IrPtAgAl (P4mm)

IrPtAgAl was built from CoPtAgAl (P4mm; itself made from NiAl by substitution) by replacing Co by Ir.

PBE: plane-wave DFT (VASP), gave the structure
SevenNet-l3i5: machine-learned potential, relaxed for itself

Computing times, on virtual CPUs of a shared server
Method | k-points | One run
PBE (VASP) | 12×12×5 | 47 s on 1 CPU
SCAN (VASP) | 12×12×5 | 4.7 min on 1 CPU
SevenNet-l3i5 | n/a | under 1 s on 1 CPU
One run is the wall time to compute the 4-atom cell from scratch, at fixed geometry with those k-points, plus any analysis of its bands, orbitals and charges, which differs between methods.

The plasma energy is the unscreened one, from the bands' slopes on the Fermi surface, which was sampled on a fine grid of its own, and not on the k-mesh. It is not the plasmon's energy, which is shifted by transitions between bands. Among metals that have been measured, Drude fits to optical data mostly come within 10% of such values for simple and noble metals. They are up to about 40% lower for transition metals and their compounds, and lower still for strongly correlated ones. The mean over directions is a root mean square. Spin-orbit coupling can matter with Ir and Pt: in tests on metals with 5d elements, it lowered the plasma energy by 5% typically and 17% at most. The product ρλ of resistivity and mean free path follows from the Fermi surface alone, which was sampled on a fine grid of its own, and not on the k-mesh. It assumes one mean free path λ for all electrons, and gives neither ρ nor λ by itself. The smaller it is, the less resistivity a thin film's or wire's surfaces add. As a guide to real films it is rough: among metals that have been measured, fits to resistivity against thickness match it for some, and are larger for most, at times tenfold. The mean over directions is a harmonic one, and can be far from the value in any one direction: here the values in the basal plane and along c differ by a factor of up to 2.1. Spin-orbit coupling can matter with Ir and Pt: in tests on W and Pt, it raised ρλ by 10 to 25%.

The crystal is tetragonal, P4mm (No. 99), with a = 2.867 Å, c = 7.529 Å. Its sites are Al 1b (1/2, 1/2, 0.226); Ir 1a (0, 0, 0.024); Ag 1a (0, 0, 0.489); Pt 1b (1/2, 1/2, 0.761).

At 0 K, PBE finds no imaginary vibration at the zone centre.

Property | PBE | SevenNet-l3i5
Formation energy (eV/atom) | −0.222 | −0.282
Volume per atom (Å³) | 15.47 | 15.49
Drude plasma energy (mean over directions), in eV | 5.58 | n/a
Resistivity times mean free path, ρλ (mean over directions), in 10⁻¹⁶ Ω m² | 9.1 | n/a

It has no band gap in PBE, and the states at the Fermi level are mainly Ir d and Pt d.